Relaxed structures: RhPdCuAl

One point defect at a time was put into RhPdCuAl: Rh vacancy; Al-on-Rh antisite; Rh-on-Pd antisite. The perfect cell has 32 atoms. Its lattice was held, and the atoms relaxed.

RhPdCuAl (F-43m), relaxed in r2SCAN+SOC (our DFT code):
{"group": "F-43m", "cell": {"a": 5.957}, "sites": [["Al", "4c", 0.25, 0.25, 0.25], ["Cu", "4d", 0.25, 0.25, 0.75], ["Pd", "4b", 0, 0, 0.5], ["Rh", "4a", 0, 0, 0]]}

A neutral Rh vacancy in RhPdCuAl (F-43m), 32-atom cell, relaxed in r2SCAN (our DFT code):
{"group": "F-43m", "cell": {"a": 11.913}, "sites": [["Al", "16e", 0.1245, 0.1245, 0.8755], ["Al", "16e", 0.1256, 0.1256, 0.3744], ["Cu", "16e", 0.1203, 0.1203, 0.1203], ["Cu", "16e", 0.1251, 0.1251, 0.6251], ["Pd", "4c", 0.25, 0.25, 0.25], ["Pd", "4d", 0.25, 0.25, 0.75], ["Pd", "24f", 0, 0, 0.2505], ["Rh", "4b", 0, 0, 0.5], ["Rh", "24g", 0.0005, 0.25, 0.25]]}

A neutral Rh vacancy in RhPdCuAl (F-43m), 32-atom cell, relaxed in PBEsol (our DFT code):
{"group": "F-43m", "cell": {"a": 11.872}, "sites": [["Al", "16e", 0.1236, 0.1236, 0.8764], ["Al", "16e", 0.1257, 0.1257, 0.3743], ["Cu", "16e", 0.1201, 0.1201, 0.1201], ["Cu", "16e", 0.1253, 0.1253, 0.6253], ["Pd", "4c", 0.25, 0.25, 0.25], ["Pd", "4d", 0.25, 0.25, 0.75], ["Pd", "24f", 0, 0, 0.2513], ["Rh", "4b", 0, 0, 0.5], ["Rh", "24g", 0.0003, 0.25, 0.25]]}

A neutral Rh vacancy in RhPdCuAl (F-43m), 32-atom cell, relaxed in N12 (VASP):
{"group": "F-43m", "cell": {"a": 11.917}, "sites": [["Al", "16e", 0.1248, 0.1248, 0.8752], ["Al", "16e", 0.1258, 0.1258, 0.3742], ["Cu", "16e", 0.1183, 0.1183, 0.1183], ["Cu", "16e", 0.1252, 0.1252, 0.6252], ["Pd", "4c", 0.25, 0.25, 0.25], ["Pd", "4d", 0.25, 0.25, 0.75], ["Pd", "24f", 0, 0, 0.2512], ["Rh", "4b", 0, 0, 0.5], ["Rh", "24g", 0.001, 0.25, 0.25]]}

A neutral Rh vacancy in RhPdCuAl (F-43m), 32-atom cell, relaxed in r2SCAN+SOC (our DFT code):
{"group": "F-43m", "cell": {"a": 11.914}, "sites": [["Al", "16e", 0.1245, 0.1245, 0.8755], ["Al", "16e", 0.1256, 0.1256, 0.3744], ["Cu", "16e", 0.1203, 0.1203, 0.1203], ["Cu", "16e", 0.1251, 0.1251, 0.6251], ["Pd", "4c", 0.25, 0.25, 0.25], ["Pd", "4d", 0.25, 0.25, 0.75], ["Pd", "24f", 0, 0, 0.2505], ["Rh", "4b", 0, 0, 0.5], ["Rh", "24g", 0.0004, 0.25, 0.25]]}

A neutral Al-on-Rh antisite in RhPdCuAl (F-43m), 32-atom cell, relaxed in r2SCAN (our DFT code):
{"group": "F-43m", "cell": {"a": 11.913}, "sites": [["Al", "4a", 0, 0, 0], ["Al", "16e", 0.1246, 0.1246, 0.3754], ["Al", "16e", 0.1315, 0.1315, 0.8685], ["Cu", "16e", 0.1233, 0.1233, 0.1233], ["Cu", "16e", 0.124, 0.124, 0.624], ["Pd", "4c", 0.25, 0.25, 0.25], ["Pd", "4d", 0.25, 0.25, 0.75], ["Pd", "24f", 0, 0, 0.2452], ["Rh", "4b", 0, 0, 0.5], ["Rh", "24g", 0.0012, 0.25, 0.25]]}

A neutral Al-on-Rh antisite in RhPdCuAl (F-43m), 32-atom cell, relaxed in PBEsol (our DFT code):
{"group": "F-43m", "cell": {"a": 11.872}, "sites": [["Al", "4a", 0, 0, 0], ["Al", "16e", 0.1246, 0.1246, 0.3754], ["Al", "16e", 0.1315, 0.1315, 0.8685], ["Cu", "16e", 0.1233, 0.1233, 0.1233], ["Cu", "16e", 0.124, 0.124, 0.624], ["Pd", "4c", 0.25, 0.25, 0.25], ["Pd", "4d", 0.25, 0.25, 0.75], ["Pd", "24f", 0, 0, 0.2455], ["Rh", "4b", 0, 0, 0.5], ["Rh", "24g", 0.0014, 0.25, 0.25]]}

A neutral Al-on-Rh antisite in RhPdCuAl (F-43m), 32-atom cell, relaxed in N12 (VASP):
{"group": "F-43m", "cell": {"a": 11.917}, "sites": [["Al", "4a", 0, 0, 0], ["Al", "16e", 0.1247, 0.1247, 0.3753], ["Al", "16e", 0.1314, 0.1314, 0.8686], ["Cu", "16e", 0.1233, 0.1233, 0.1233], ["Cu", "16e", 0.1239, 0.1239, 0.6239], ["Pd", "4c", 0.25, 0.25, 0.25], ["Pd", "4d", 0.25, 0.25, 0.75], ["Pd", "24f", 0, 0, 0.2448], ["Rh", "4b", 0, 0, 0.5], ["Rh", "24g", 0.0012, 0.25, 0.25]]}

A neutral Al-on-Rh antisite in RhPdCuAl (F-43m), 32-atom cell, relaxed in r2SCAN+SOC (our DFT code):
{"group": "F-43m", "cell": {"a": 11.914}, "sites": [["Al", "4a", 0, 0, 0], ["Al", "16e", 0.1246, 0.1246, 0.3754], ["Al", "16e", 0.1315, 0.1315, 0.8685], ["Cu", "16e", 0.1233, 0.1233, 0.1233], ["Cu", "16e", 0.1239, 0.1239, 0.6239], ["Pd", "4c", 0.25, 0.25, 0.25], ["Pd", "4d", 0.25, 0.25, 0.75], ["Pd", "24f", 0, 0, 0.2452], ["Rh", "4b", 0, 0, 0.5], ["Rh", "24g", 0.0012, 0.25, 0.25]]}

A neutral Rh-on-Pd antisite in RhPdCuAl (F-43m), 32-atom cell, relaxed in r2SCAN (our DFT code):
{"group": "F-43m", "cell": {"a": 11.913}, "sites": [["Al", "16e", 0.1249, 0.1249, 0.3751], ["Al", "16e", 0.1267, 0.1267, 0.8733], ["Cu", "16e", 0.1249, 0.1249, 0.1249], ["Cu", "16e", 0.1253, 0.1253, 0.6253], ["Pd", "4c", 0.25, 0.25, 0.25], ["Pd", "24f", 0, 0, 0.2498], ["Rh", "4a", 0, 0, 0], ["Rh", "4b", 0, 0, 0.5], ["Rh", "4d", 0.25, 0.25, 0.75], ["Rh", "24g", 0.0009, 0.25, 0.25]]}

A neutral Rh-on-Pd antisite in RhPdCuAl (F-43m), 32-atom cell, relaxed in PBEsol (our DFT code):
{"group": "F-43m", "cell": {"a": 11.872}, "sites": [["Al", "16e", 0.1249, 0.1249, 0.3751], ["Al", "16e", 0.1265, 0.1265, 0.8735], ["Cu", "16e", 0.1249, 0.1249, 0.1249], ["Cu", "16e", 0.1253, 0.1253, 0.6253], ["Pd", "4c", 0.25, 0.25, 0.25], ["Pd", "24f", 0, 0, 0.2498], ["Rh", "4a", 0, 0, 0], ["Rh", "4b", 0, 0, 0.5], ["Rh", "4d", 0.25, 0.25, 0.75], ["Rh", "24g", 0.0008, 0.25, 0.25]]}

A neutral Rh-on-Pd antisite in RhPdCuAl (F-43m), 32-atom cell, relaxed in N12 (VASP):
{"group": "F-43m", "cell": {"a": 11.917}, "sites": [["Al", "16e", 0.1249, 0.1249, 0.3751], ["Al", "16e", 0.127, 0.127, 0.873], ["Cu", "16e", 0.1248, 0.1248, 0.1248], ["Cu", "16e", 0.1253, 0.1253, 0.6253], ["Pd", "4c", 0.25, 0.25, 0.25], ["Pd", "24f", 0, 0, 0.2497], ["Rh", "4a", 0, 0, 0], ["Rh", "4b", 0, 0, 0.5], ["Rh", "4d", 0.25, 0.25, 0.75], ["Rh", "24g", 0.001, 0.25, 0.25]]}

A neutral Rh-on-Pd antisite in RhPdCuAl (F-43m), 32-atom cell, relaxed in r2SCAN+SOC (our DFT code):
{"group": "F-43m", "cell": {"a": 11.914}, "sites": [["Al", "16e", 0.1249, 0.1249, 0.3751], ["Al", "16e", 0.1267, 0.1267, 0.8733], ["Cu", "16e", 0.1249, 0.1249, 0.1249], ["Cu", "16e", 0.1253, 0.1253, 0.6253], ["Pd", "4c", 0.25, 0.25, 0.25], ["Pd", "24f", 0, 0, 0.2498], ["Rh", "4a", 0, 0, 0], ["Rh", "4b", 0, 0, 0.5], ["Rh", "4d", 0.25, 0.25, 0.75], ["Rh", "24g", 0.0009, 0.25, 0.25]]}
